Cubic HfNb3P4 from first principles

HfNb3P4 was built from HfZr3P4 (Pm-3m) by replacing Zr by Nb.

r2SCAN: meta-GGA DFT (our DFT code), gave the structure
HSE06: hybrid DFT (our DFT code), relaxed for itself
PBEsol: plane-wave DFT (our DFT code), relaxed for itself
PET-OMAD-S: machine-learned potential, relaxed for itself

Computing times, on virtual CPUs of a shared AMD EPYC server
Method | k-points | One run
r2SCAN (our DFT code) | 7×7×7 | 26 s on 1 CPU
r2SCAN (VASP) | 7×7×7 | not given
PBEsol (our DFT code) | 7×7×7 | 19 s on 1 CPU
r2SCAN-L (VASP) | 7×7×7 | not given
r2SCAN+rVV10+SOC (our DFT code) | 7×7×7 | 42 s on 1 CPU
HSE06 (our DFT code) | 6×6×6 | 28 s on 4 CPUs
PET-OMAD-S | n/a | under 1 s on 1 CPU
PBEsol+DMFT (w2dynamics) | 10×10×10 | not given
One run is the wall time to compute the 8-atom cell from scratch, at fixed geometry with those k-points, plus any analysis of its bands, orbitals and charges, which differs between methods. DMFT's k-points and times are for primitive cells, which can have fewer atoms, and one run covers its bands and all the iterations of its loop.

A machine-learned potential finds that this structure, once disturbed, distorts and gains at least 68 meV per atom. The formation energy's elemental references include orthorhombic P. HSE06 tends to make a metal's bands too wide and its moments too large, so a GGA is often nearer to measurement. The density of states is a broadened average over interpolated bands, and can be 20% or more from the value at the Fermi level itself.

The crystal is cubic (Pm-3m). Its primitive cell in extended XYZ format, in Å:
8
Lattice="5.108 0 0 0 5.108 0 0 0 5.108" pbc="T T T"
P 2.554 2.554 2.554
P 2.554 0 0
P 0 2.554 0
P 0 0 2.554
Nb 0 2.554 2.554
Nb 2.554 0 2.554
Nb 2.554 2.554 0
Hf 0 0 0

Property | r2SCAN | HSE06 | PBEsol | PET-OMAD-S
Formation energy (eV/atom) | −0.854 | −0.857 | −0.830 | −0.830
Volume per atom (Å³) | 16.66 | 16.35 | 16.22 | 16.26
Bulk modulus (GPa) | n/a | 179 | 175 | 166
Density of states at E_F (states/eV per atom) | 0.75 | 0.52 | 0.75 | n/a
Shear modulus (GPa) | n/a | 108 | n/a | 55
Debye temperature from elasticity (K) | n/a | 498 | n/a | 358
Highest phonon at Γ (cm⁻¹) | n/a | n/a | 373 | 376

It has no band gap in r2SCAN, and the states at the Fermi level are mainly Nb d. It has none in HSE06 either. With 10×10×10 k-points in place of 7×7×7, r2SCAN gives a density of states at E_F of 0.63 states/eV per atom. Dynamical mean-field theory (PBEsol+DMFT in w2dynamics; U = 3 eV and J = 0.48 eV on Nb d; a static U of 2 eV on P p) describes the paramagnet at 600 K. Such results depend on U and J, and some true Mott insulators stay metals. The paramagnet is a Fermi liquid. It has a mass enhancement of 1.1 and no large unscreened d moment.

At 0 K, PBEsol finds it unstable, with imaginary vibration at the zone centre (down to 98i cm⁻¹).